Crystal record: Sr2CaV2O7 (Amm2)

This crystal was derived from Sr3V2O7 (I4/mmm) by replacing 33.3% of the Sr by Ca in an ordered pattern.

How was it computed?
We optimised the atoms and lattice with plane-wave r2SCAN in our DFT code, keeping the symmetry. We then ran the hybrid HSE06 (our DFT code) on the result.

Computing times, on virtual CPUs of a shared AMD EPYC server
Method | k-points | One run
r2SCAN (our DFT code) | 6×6×6 | 1.7 min on 2 CPUs
r2SCAN (VASP) | 6×6×6 | not given
r2SCAN (our DFT code, second run) | 6×6×6 | 93 s on 2 CPUs
HSE06 (our DFT code) | 6×6×6 | 14 min on 16 CPUs
One run is the wall time to compute the 24-atom cell from scratch, at fixed geometry with those k-points, plus any analysis of its bands, orbitals and charges, which differs between methods.

A machine-learned potential finds that this structure, once disturbed, distorts and gains at least 8 meV per atom. HSE06 tends to make a metal's bands too wide and its moments too large, so a GGA is often nearer to measurement. The density of states is a broadened average over interpolated bands, and can be 20% or more from the value at the Fermi level itself.

What does the calculation predict?
Method | Formation energy (eV/atom) | Volume per atom (Å³) | Density of states within 0.4 eV of E_F (states/eV per atom)
r2SCAN | −3.019 | 11.98 | 0.30
HSE06 | n/a | n/a | 0.23

It has no band gap in r2SCAN, and the states at the Fermi level are mainly V d. It has none in HSE06 either. PBEsol+DMFT in the program w2dynamics has no result, as it moved more charge than its fixed density allows.

What is known of its stability?
At 0 K, the machine-learned potential PET-OMAD-S finds no imaginary vibration at the zone centre.

Where are the atoms?
The crystal is orthorhombic, Amm2 (No. 38), with a = 5.358 Å, b = 5.358 Å, c = 20.026 Å. Its sites are O 2a (0, 0, 0.5006), 2b (1/2, 0, 0.0002), 2a (0, 0, 0.6926), 2b (1/2, 0, 0.1926), 2b (1/2, 0, 0.8032), 2a (0, 0, 0.3077), 8f (0.249, 0.252, 0.4058), 8f (0.250, 0.250, 0.0953); V 2a (0, 0, 0.5955), 2b (1/2, 0, 0.0955), 2b (1/2, 0, 0.9053), 2a (0, 0, 0.4053); Ca 2a (0, 0, 0.9993), 2b (1/2, 0, 0.6834); Sr 2b (1/2, 0, 0.5005), 2a (0, 0, 0.8144), 2b (1/2, 0, 0.3144), 2a (0, 0, 0.1850).